Relaxed structures: LaRhNiP2

In LaRhNiP2, one Ni atom in 6 was replaced by Al or Co. All runs used one cell of 30 atoms, in which the atoms and the lattice relaxed.

LaRhNiP2 (Cmme), relaxed in r2SCAN:
{"group": "Cmme", "cell": {"a": 5.818, "b": 5.82, "c": 9.473}, "sites": [["La", "4g", 0, 0.25, 0.2615], ["Ni", "4g", 0, 0.25, 0.608], ["P", "4b", 0.25, 0, 0.5], ["P", "4g", 0, 0.25, 0.8585], ["Rh", "4a", 0.25, 0, 0]]}

LaRhNiP2 (Cmme), relaxed in PBEsol:
{"group": "Cmme", "cell": {"a": 5.753, "b": 5.754, "c": 9.411}, "sites": [["La", "4g", 0, 0.25, 0.2618], ["Ni", "4g", 0, 0.25, 0.6101], ["P", "4b", 0.25, 0, 0.5], ["P", "4g", 0, 0.25, 0.858], ["Rh", "4a", 0.25, 0, 0]]}

LaRhNiP2 (Cmme), relaxed in HSE06:
{"group": "Cmme", "cell": {"a": 5.758, "b": 5.759, "c": 9.508}, "sites": [["La", "4g", 0, 0.25, 0.2617], ["Ni", "4g", 0, 0.25, 0.608], ["P", "4b", 0.25, 0, 0.5], ["P", "4g", 0, 0.25, 0.8592], ["Rh", "4a", 0.25, 0, 0]]}

Al substituting for Ni in LaRhNiP2 (Cmme), 1 in 6, relaxed in r2SCAN:
{"group": "Cmm2", "cell": {"a": 5.891, "b": 17.613, "c": 9.451}, "sites": [["Al", "2a", 0, 0, 0.6116], ["La", "2a", 0, 0, 0.2582], ["La", "2b", 0, 0.5, 0.7412], ["La", "4e", 0, 0.1681, 0.74], ["La", "4e", 0, 0.3318, 0.2578], ["Ni", "2b", 0, 0.5, 0.3952], ["Ni", "4e", 0, 0.1665, 0.3921], ["Ni", "4e", 0, 0.3317, 0.6088], ["P", "2a", 0, 0, 0.8706], ["P", "2b", 0, 0.5, 0.1407], ["P", "4c", 0.25, 0.25, 0.4999], ["P", "4e", 0, 0.1664, 0.1391], ["P", "4e", 0, 0.3328, 0.8609], ["P", "8f", 0.238, 0.4122, 0.4964], ["Rh", "4c", 0.25, 0.25, 0.9986], ["Rh", "8f", 0.2481, 0.4162, 0.0006]]}

Al substituting for Ni in LaRhNiP2 (Cmme), 1 in 6, relaxed in PBEsol:
{"group": "Cmm2", "cell": {"a": 5.812, "b": 17.402, "c": 9.408}, "sites": [["Al", "2a", 0, 0, 0.6138], ["La", "2a", 0, 0, 0.2586], ["La", "2b", 0, 0.5, 0.7403], ["La", "4e", 0, 0.1677, 0.7397], ["La", "4e", 0, 0.3317, 0.2582], ["Ni", "2b", 0, 0.5, 0.3924], ["Ni", "4e", 0, 0.1664, 0.3896], ["Ni", "4e", 0, 0.3314, 0.6116], ["P", "2a", 0, 0, 0.8714], ["P", "2b", 0, 0.5, 0.1422], ["P", "4c", 0.25, 0.25, 0.4999], ["P", "4e", 0, 0.1665, 0.1401], ["P", "4e", 0, 0.3327, 0.8596], ["P", "8f", 0.2374, 0.412, 0.4958], ["Rh", "4c", 0.25, 0.25, 0.9989], ["Rh", "8f", 0.2481, 0.4162, 0.0008]]}

Al substituting for Ni in LaRhNiP2 (Cmme), 1 in 6, relaxed in HSE06:
{"group": "Cmm2", "cell": {"a": 5.812, "b": 17.415, "c": 9.513}, "sites": [["Al", "2a", 0, 0, 0.612], ["La", "2a", 0, 0, 0.2572], ["La", "2b", 0, 0.5, 0.7417], ["La", "4e", 0, 0.1683, 0.7403], ["La", "4e", 0, 0.332, 0.2575], ["Ni", "2b", 0, 0.5, 0.3959], ["Ni", "4e", 0, 0.1666, 0.3912], ["Ni", "4e", 0, 0.3317, 0.6095], ["P", "2a", 0, 0, 0.8685], ["P", "2b", 0, 0.5, 0.1411], ["P", "4c", 0.25, 0.25, 0.4995], ["P", "4e", 0, 0.1665, 0.1395], ["P", "4e", 0, 0.3327, 0.8609], ["P", "8f", 0.2378, 0.4122, 0.4967], ["Rh", "4c", 0.25, 0.25, 0.9993], ["Rh", "8f", 0.2488, 0.4163, 0.0003]]}

Co substituting for Ni in LaRhNiP2 (Cmme), 1 in 6, relaxed in r2SCAN:
{"group": "Cmm2", "cell": {"a": 5.813, "b": 17.431, "c": 9.464}, "sites": [["Co", "2a", 0, 0, 0.6057], ["La", "2a", 0, 0, 0.2605], ["La", "2b", 0, 0.5, 0.7393], ["La", "4e", 0, 0.1671, 0.7389], ["La", "4e", 0, 0.334, 0.263], ["Ni", "2b", 0, 0.5, 0.3931], ["Ni", "4e", 0, 0.1663, 0.3916], ["Ni", "4e", 0, 0.3341, 0.6074], ["P", "2a", 0, 0, 0.8525], ["P", "2b", 0, 0.5, 0.1413], ["P", "4c", 0.25, 0.25, 0.5001], ["P", "4e", 0, 0.1668, 0.142], ["P", "4e", 0, 0.3338, 0.8583], ["P", "8f", 0.2451, 0.0817, 0.5009], ["Rh", "4c", 0.25, 0.25, 0.0007], ["Rh", "8f", 0.2497, 0.0833, 0.9999]]}

Co substituting for Ni in LaRhNiP2 (Cmme), 1 in 6, relaxed in PBEsol:
{"group": "Cmm2", "cell": {"a": 5.747, "b": 17.236, "c": 9.402}, "sites": [["Co", "2a", 0, 0, 0.6076], ["La", "2a", 0, 0, 0.2609], ["La", "2b", 0, 0.5, 0.739], ["La", "4e", 0, 0.167, 0.7386], ["La", "4e", 0, 0.334, 0.2632], ["Ni", "2b", 0, 0.5, 0.3905], ["Ni", "4e", 0, 0.1665, 0.3897], ["Ni", "4e", 0, 0.334, 0.6094], ["P", "2a", 0, 0, 0.8526], ["P", "2b", 0, 0.5, 0.1419], ["P", "4c", 0.25, 0.25, 0.5002], ["P", "4e", 0, 0.1668, 0.1425], ["P", "4e", 0, 0.3338, 0.8578], ["P", "8f", 0.2454, 0.0818, 0.501], ["Rh", "4c", 0.25, 0.25, 0.0006], ["Rh", "8f", 0.2496, 0.0833, 0]]}

Co substituting for Ni in LaRhNiP2 (Cmme), 1 in 6, relaxed in HSE06:
{"group": "Cmm2", "cell": {"a": 5.751, "b": 17.247, "c": 9.488}, "sites": [["Co", "2a", 0, 0, 0.6048], ["La", "2a", 0, 0, 0.2609], ["La", "2b", 0, 0.5, 0.7394], ["La", "4e", 0, 0.167, 0.7385], ["La", "4e", 0, 0.334, 0.2634], ["Ni", "2b", 0, 0.5, 0.395], ["Ni", "4e", 0, 0.1659, 0.3911], ["Ni", "4e", 0, 0.3343, 0.6075], ["P", "2a", 0, 0, 0.8521], ["P", "2b", 0, 0.5, 0.1415], ["P", "4c", 0.25, 0.25, 0.5001], ["P", "4e", 0, 0.1667, 0.1422], ["P", "4e", 0, 0.3338, 0.8579], ["P", "8f", 0.2452, 0.0818, 0.5012], ["Rh", "4c", 0.25, 0.25, 0.0006], ["Rh", "8f", 0.2497, 0.0833, 0.9998]]}
